Relaxed structures: CrAl4

The outermost plane of Al on both faces of a (101) film of CrAl4 was replaced by Ga, In or Au. The film has 20 atoms in its cell. They relaxed, at the in-plane lattice that an earlier step gave it.

A (101) film of CrAl4, about 12 Å thick ({215} on the underlying tetragonal axes), spin-polarized, relaxed in PBEsol:
20
Lattice="4.8659 0 0 -0.6088 4.8277 0 0 0 24.524" pbc="T T F"
Al 3.001 3.468 6.487
Al 0.576 4.674 6.934
Cr 3.623 1.045 7.744
Al 1.307 2.163 8.19
Al 3.85 3.4 8.937
Al 1.588 4.62 9.5
Al 4.72 1.03 10.114
Cr 2.415 2.125 10.747
Al 0.169 3.286 11.399
Al 2.61 4.456 11.92
Al 1.034 0.912 12.604
Al 3.475 2.083 13.125
Cr 1.228 3.243 13.777
Al 3.789 4.338 14.41
Al 2.055 0.749 15.024
Al -0.206 1.968 15.587
Al 2.336 3.205 16.334
Cr 0.02 4.324 16.78
Al 3.067 0.694 17.59
Al 0.643 1.9 18.037

A (101) film of CrAl4, about 12 Å thick ({215} on the underlying tetragonal axes), spin-polarized, relaxed in r2SCAN (doubtful):
20
Lattice="4.8659 0 0 -0.6088 4.8277 0 0 0 24.524" pbc="T T F"
Al 3.265 3.151 6.2
Al 0.893 4.331 6.69
Cr 3.992 0.761 7.398
Al 1.63 1.906 7.986
Al 4.152 3.179 8.725
Al 1.814 4.406 9.342
Al 0.066 0.849 9.988
Cr 2.569 2.029 10.654
Al 0.208 3.226 11.309
Al 2.667 4.48 11.91
Al 0.976 0.888 12.614
Al 3.435 2.142 13.215
Cr 1.075 3.34 13.87
Al 3.578 4.52 14.536
Al 1.829 0.963 15.182
Al 4.358 2.19 15.799
Al 2.014 3.463 16.538
Cr -0.349 4.608 17.126
Al 2.751 1.038 17.834
Al 0.378 2.218 18.324

A (101) film of CrAl4, about 12 Å thick ({215} on the underlying tetragonal axes), with Ga for the outermost Al, spin-polarized, relaxed in PBEsol:
20
Lattice="4.8659 0 0 -0.6088 4.8277 0 0 0 24.5537" pbc="T T F"
Ga 2.972 3.491 6.535
Al 0.555 4.657 6.974
Cr 3.623 1.068 7.754
Al 1.304 2.169 8.21
Al 3.848 3.412 8.964
Al 1.587 4.63 9.524
Al 4.718 1.039 10.132
Cr 2.411 2.133 10.76
Al 0.169 3.291 11.421
Al 2.612 4.458 11.937
Al 1.032 0.911 12.616
Al 3.474 2.078 13.133
Cr 1.233 3.235 13.794
Al 3.792 4.329 14.421
Al 2.057 0.739 15.03
Al -0.205 1.957 15.589
Al 2.339 3.199 16.343
Cr 0.02 4.301 16.8
Al 3.088 0.711 17.58
Ga 0.671 1.878 18.019

A (101) film of CrAl4, about 12 Å thick ({215} on the underlying tetragonal axes), with Ga for the outermost Al, spin-polarized, relaxed in r2SCAN (doubtful):
20
Lattice="4.8659 0 0 -0.6088 4.8277 0 0 0 24.5537" pbc="T T F"
Ga 3.244 3.145 6.209
Al 0.883 4.302 6.704
Cr 4.003 0.772 7.4
Al 1.635 1.899 7.99
Al 4.157 3.182 8.734
Al 1.816 4.408 9.353
Al 0.068 0.852 9.998
Cr 2.572 2.035 10.666
Al 0.207 3.227 11.322
Al 2.669 4.482 11.927
Al 0.974 0.887 12.626
Al 3.436 2.142 13.231
Cr 1.071 3.334 13.887
Al 3.576 4.517 14.555
Al 1.827 0.96 15.2
Al 4.352 2.187 15.819
Al 2.008 3.469 16.564
Cr -0.36 4.597 17.154
Al 2.76 1.067 17.849
Ga 0.399 2.224 18.345

A (101) film of CrAl4, about 12 Å thick ({215} on the underlying tetragonal axes), with In for the outermost Al, spin-polarized, relaxed in PBEsol:
20
Lattice="4.8659 0 0 -0.6088 4.8277 0 0 0 24.5537" pbc="T T F"
In 3.069 3.337 6.17
Al 0.617 4.712 6.952
Cr 3.648 1.026 7.774
Al 1.335 2.187 8.245
Al 3.843 3.413 8.898
Al 1.595 4.629 9.535
Al 4.719 1.024 10.132
Cr 2.428 2.14 10.76
Al 0.156 3.286 11.401
Al 2.609 4.456 11.952
Al 1.034 0.913 12.602
Al 3.488 2.082 13.152
Cr 1.215 3.229 13.794
Al 3.791 4.344 14.421
Al 2.049 0.739 15.019
Al -0.199 1.956 15.656
Al 2.308 3.181 16.309
Cr -0.004 4.343 16.78
Al 3.026 0.657 17.602
In 0.574 2.032 18.384

A (101) film of CrAl4, about 12 Å thick ({215} on the underlying tetragonal axes), with In for the outermost Al, spin-polarized, relaxed in r2SCAN (doubtful):
20
Lattice="4.8659 0 0 -0.6088 4.8277 0 0 0 24.5537" pbc="T T F"
In 3.331 3.032 5.772
Al 0.939 4.371 6.702
Cr 4.02 0.729 7.428
Al 1.668 1.943 7.996
Al 4.164 3.176 8.67
Al 1.83 4.417 9.36
Al 0.076 0.843 9.987
Cr 2.588 2.039 10.659
Al 0.208 3.23 11.308
Al 2.671 4.476 11.937
Al 0.972 0.892 12.617
Al 3.436 2.138 13.246
Cr 1.056 3.33 13.895
Al 3.568 4.526 14.566
Al 1.813 0.951 15.194
Al 4.346 2.193 15.884
Al 1.976 3.426 16.558
Cr -0.377 4.64 17.126
Al 2.705 0.997 17.851
In 0.312 2.336 18.781

A (101) film of CrAl4, about 12 Å thick ({215} on the underlying tetragonal axes), with Au for the outermost Al, spin-polarized, relaxed in PBEsol:
20
Lattice="4.8659 0 0 -0.6088 4.8277 0 0 0 24.5537" pbc="T T F"
Au 2.91 3.507 6.58
Al 0.529 4.566 6.828
Cr 3.686 1.043 7.755
Al 1.331 2.133 8.159
Al 3.883 3.41 8.951
Al 1.569 4.611 9.502
Al -0.131 1.04 10.14
Cr 2.419 2.135 10.75
Al 0.166 3.298 11.428
Al 2.605 4.456 11.924
Al 1.038 0.913 12.63
Al 3.477 2.071 13.125
Cr 1.225 3.234 13.804
Al 3.775 4.329 14.414
Al 2.075 0.758 15.052
Al -0.239 1.958 15.603
Al 2.313 3.236 16.395
Cr -0.043 4.325 16.798
Al 3.114 0.803 17.725
Au 0.733 1.862 17.973

A (101) film of CrAl4, about 12 Å thick ({215} on the underlying tetragonal axes), with Au for the outermost Al, spin-polarized, relaxed in r2SCAN (doubtful):
20
Lattice="4.8659 0 0 -0.6088 4.8277 0 0 0 24.5537" pbc="T T F"
Au 3.216 3.243 6.343
Al 0.831 4.262 6.616
Cr 4.023 0.805 7.468
Al 1.633 1.911 7.967
Al 4.181 3.187 8.754
Al 1.787 4.403 9.355
Al 0.071 0.848 10.017
Cr 2.574 2.013 10.634
Al 0.219 3.226 11.348
Al 2.658 4.471 11.918
Al 0.985 0.897 12.636
Al 3.424 2.143 13.205
Cr 1.069 3.355 13.92
Al 3.573 4.521 14.537
Al 1.857 0.966 15.198
Al 4.328 2.182 15.8
Al 2.011 3.458 16.587
Cr -0.379 4.564 17.086
Al 2.812 1.107 17.938
Au 0.428 2.126 18.21
